Crystal record: AgV3Co2O8 (P-1)

The starting structure is that of CuCo5O8 (R-3m), with the Co on one of its sites replaced by V, and Cu replaced by Ag.

VASP relaxed the atoms and the lattice in PBE+U, with PBE PAW potentials (O, V_pv, Co, Ag), a 520 eV cutoff, Gaussian smearing of 0.05 eV, U = 3.25 eV on V d, U = 3.32 eV on Co d and 5×5×5 k-points along the computed cell's own vectors. r2SCAN was run once at that geometry, with no U, from the same starting spins. The spins are collinear and spin–orbit coupling is left out, so no moment has an orbital part. An atom's moment is the part within a sphere round it, so the atoms' moments needn't add up to the cell's. In a test, such moments on V to Ni lay typically 0.2 to 0.4 μB from measured ordered moments. In a test, a search of spin orders like the one below ended with antiparallel spins for three in four known antiferromagnets, and with parallel ones for seven in eight ferromagnets.

Computing times, on virtual CPUs of a shared server
Method | k-points | Work | Runs | Total CPU time
PBE+U (VASP) | 5×5×5 | 1 cell of 14 atoms, relaxed | 48 | 25 h
r2SCAN (VASP) | 5×5×5 | 1 cell of 14 atoms, fixed geometry | 1 | 83 min
A total includes any relaxation, mostly from another method's geometry, and further runs for band edges, spin states, other properties or references, whose cells and meshes can differ.

In a metal, r2SCAN tends to overstate moments. The PBE+U formation energy is against the pure elements, each relaxed by the same method but with no U on V or Co. It includes the fitted corrections of Wang et al. (2021) that the Materials Project uses: −0.687 eV for each O, −1.700 eV for each V and −1.638 eV for each Co. In a test on known compounds, such values lay typically 0.05 eV per atom from measured enthalpies, and over 0.18 in one case of ten. It doesn't show whether the crystal is stable against other compounds.

The crystal is triclinic, P-1 (No. 2), with a = 6.015 Å, b = 6.053 Å, c = 6.057 Å, α = 118.2°, β = 118.8°, γ = 90.6°. These and the sites are of the conventional cell, and the computed one has 14 atoms.

Element | Site | Position | Spin moment in PBE+U (μB) | Spin moment in r2SCAN (μB)
O | 2i | 0.2464, 0.2252, 0.4845 | 0.04 | 0.04
O | 2i | 0.7136, 0.1961, 0.4631 | 0.11 | 0.13
O | 2i | 0.2180, 0.2068, 0.9497 | 0.16 | 0.17
O | 2i | 0.2642, 0.7933, 0.0447 | 0.16 | 0.16
V | 1f | 1/2, 0, 1/2 | −1.06 | −1.16
V | 1b | 0, 0, 1/2 | −1.76 | −1.60
V | 1a | 0, 0, 0 | −1.86 | −1.72
Co | 2i | 0.6127, 0.3662, 0.2335 | 2.69 | 2.63
Ag | 1c | 0, 1/2, 0 | 0.33 | 0.28

Property | Method and value
Net spin moment of the 14-atom cell | PBE+U gives 1.95 μB, r2SCAN gives 2.00 μB
Formation energy | PBE+U gives −1.842 eV/atom
Volume | PBE+U gives 11.57 Å³ per atom

In PBE+U the state given has antiparallel spins that don't cancel, and no gap or one of under 0.1 eV. Its spins started with sizes of 3 μB on V and 0.6 μB on Co. The crystal was first relaxed from a start with parallel spins, and two other patterns of signs were then tried at that geometry. The lower lay 34 meV per atom of Co or V below the first state, so it was relaxed in its turn and was taken further. The first had parallel spins, with a net moment of 10.00 μB for this cell. An order that wasn't tried may lie lower. While the symmetry was kept, the lowest of these states had partly filled d levels and no gap. So it was relaxed again with no symmetry, which lets the d orbitals fill otherwise. That lowered it by 24 meV per atom, and gave the structure and values here. The orders weren't compared again. Any distortions of under 0.02 Å were then averaged out. The crystal started in the space group R-3m and ended in P-1. That change may belong to this one state at 0 K, and need not be seen in a sample.